LaCrO4 (C2/c)

This crystal was modelled from LaMoO4 (C2/c) by replacing Mo by Cr.

Structure relaxed by r2SCAN in the program VASP. Relaxed separately: PBEsol (VASP) and the machine-learned potential MACE-MPA-0.

Computing times, on virtual CPUs of a shared Intel Xeon server
Method | k-points | One run
r2SCAN (VASP) | 7×7×9 | not given
PBEsol (VASP) | 7×7×9 | not given
MACE-MPA-0 | n/a | under 1 s on 1 CPU
PBEsol+DMFT (w2dynamics) | 8×8×8 | 19 min on 8 CPUs
One run is the wall time to compute the 12-atom cell from scratch, at fixed geometry with those k-points, plus any analysis of its bands, orbitals and charges, which differs between methods. DMFT's k-points and times are for primitive cells, which can have fewer atoms, and one run covers its bands and all the iterations of its loop.

To within 0.02 Å, the relaxed crystal has the higher symmetry I41/a. In a test of crystals so near a higher symmetry, about one in twenty had stopped over 1 meV per atom short of its minimum. r2SCAN often misses the gap of magnetic compounds like this one. Bulk LaCrO4 was computed with parallel spins. At its relaxed geometry under PBEsol, one antiparallel start ends about 20 meV per magnetic atom higher, and no other order was tried.

The crystal is monoclinic (C2/c). Its primitive cell in extended XYZ format, in Å:
12
Lattice="3.6651 -5.9794 -0.1559 3.6651 5.9794 -0.1559 -3.5098 0 3.8206" pbc="T T T"
O 2.398 -2.394 2.185
O 1.423 2.394 1.323
O -0.332 -2.394 3.234
O 4.153 2.394 0.275
O 5.067 -0.596 0.254
O -1.246 0.596 3.255
O 0.509 -0.596 1.345
O 3.312 0.596 2.164
Cr 2.788 1.495 0.799
Cr 1.033 -1.495 2.71
La 2.788 -4.485 0.799
La 1.033 4.485 2.71

At 0 K, MACE-MPA-0 finds no imaginary vibration in a supercell of 24 atoms.

Method | Formation energy (eV/atom) | Spin moment per atom (μB) | Volume per atom (Å³) | Bulk modulus (GPa)
r2SCAN | −2.803 | 0.17 | 13.41 | n/a
PBEsol | −2.680 | 0.17 | 13.06 | n/a
MACE-MPA-0 | n/a | n/a | 13.79 | 119

It has no band gap in r2SCAN, and the states at the Fermi level are mainly Cr d and O p. Dynamical mean-field theory (PBEsol+DMFT in w2dynamics; U = 5.7 eV and J = 0.7 eV on Cr d; a static U of 8 eV on O p; no 4f states) describes the paramagnet at 600 K. Such results depend on U and J, and some true Mott insulators stay metals. The paramagnet is a Fermi liquid. It has a mass enhancement of 2.3 and unscreened d moments of up to 1.0 μB.